Relaxed structures: PtRh4

In PtRh4, a fraction x of the Pt atoms was replaced by Co. Every composition used one cell of 15 atoms with 3 of these sites, and the atoms and the lattice relaxed.

CoPt2Rh12 (I4/m), spin-polarized, relaxed in PBEsol:
{"group": "I4/m", "cell": {"a": 5.981, "c": 11.357}, "sites": [["Co", "2a", 0, 0, 0], ["Pt", "4e", 0, 0, 0.3338], ["Rh", "8h", 0.104, 0.3048, 0.5], ["Rh", "16i", 0.0981, 0.2982, 0.1646]]}

CoPt2Rh12 (I4/m), spin-polarized, relaxed in HSE06:
{"group": "I4/m", "cell": {"a": 6.006, "c": 11.389}, "sites": [["Co", "2a", 0, 0, 0], ["Pt", "4e", 0, 0, 0.333], ["Rh", "8h", 0.0969, 0.309, 0.5], ["Rh", "16i", 0.1017, 0.2985, 0.1652]]}

Co2PtRh12 (I4/m), spin-polarized, relaxed in PBEsol:
{"group": "I4/m", "cell": {"a": 5.939, "c": 11.283}, "sites": [["Co", "4e", 0, 0, 0.3331], ["Pt", "2a", 0, 0, 0], ["Rh", "8h", 0.0968, 0.2947, 0.5], ["Rh", "16i", 0.1037, 0.3014, 0.1683]]}

Co2PtRh12 (I4/m), spin-polarized, relaxed in HSE06:
{"group": "I4/m", "cell": {"a": 5.97, "c": 11.422}, "sites": [["Co", "4e", 0, 0, 0.333], ["Pt", "2a", 0, 0, 0], ["Rh", "8h", 0.1019, 0.2936, 0.5], ["Rh", "16i", 0.1021, 0.302, 0.1673]]}
